Orthorhombic Pb3ZrNb2O9 from first principles

Pb3ZrNb2O9 was derived from Pb3ZrTi2O9 (Pmm2; itself made from PbTiO3 by substitution) by replacing Ti by Nb.

Method
VASP relaxed the cell in PBE, with PBE PAW potentials (O, Zr_sv, Nb_sv, Pb_d), a 520 eV cutoff, Gaussian smearing of 0.1 eV. A copy was also relaxed with the machine-learned potential SevenNet-l3i5.

Computing times, on virtual CPUs of a shared server
Method | k-points | One run
PBE (VASP) | 9×3×7 | 4.7 min on 2 CPUs
SevenNet-l3i5 | n/a | 1 s on 1 CPU
One run is the wall time to compute the 15-atom cell from scratch, at fixed geometry with those k-points, plus any analysis of its bands, orbitals and charges, which differs between methods.

The density of states is a broadened average over interpolated bands, and can be 20% or more from the value at the Fermi level itself.

Structure
The crystal is orthorhombic (Pmm2). Its primitive cell in extended XYZ format, in Å:
15
Lattice="4.1157 0 0 0 12.4257 0 0 0 4.1323" pbc="T T T"
O 0 10.408 2.161
O 2.058 8.341 2.086
O 2.058 10.433 0.12
O 0 2.017 2.161
O 2.058 0 2.191
O 2.058 1.993 0.12
O 0 6.213 2.004
O 2.058 4.085 2.086
O 2.058 6.213 0.124
Nb 2.058 10.417 2.209
Nb 2.058 2.009 2.209
Zr 2.058 6.213 2.268
Pb 0 8.294 0.479
Pb 0 0 0.257
Pb 0 4.132 0.479

Properties
Formation energy (eV/atom): PBE gives −2.165, SevenNet-l3i5 gives −2.081
Volume per atom (Å³): PBE gives 14.09, SevenNet-l3i5 gives 14.40
Density of states within 0.4 eV of E_F (states/eV per atom): PBE gives 0.27

It has no band gap in PBE, and the states at the Fermi level are mainly Nb d.

Stability
At 0 K, SevenNet-l3i5 finds it unstable, with imaginary vibration at the zone centre (down to 39i cm⁻¹).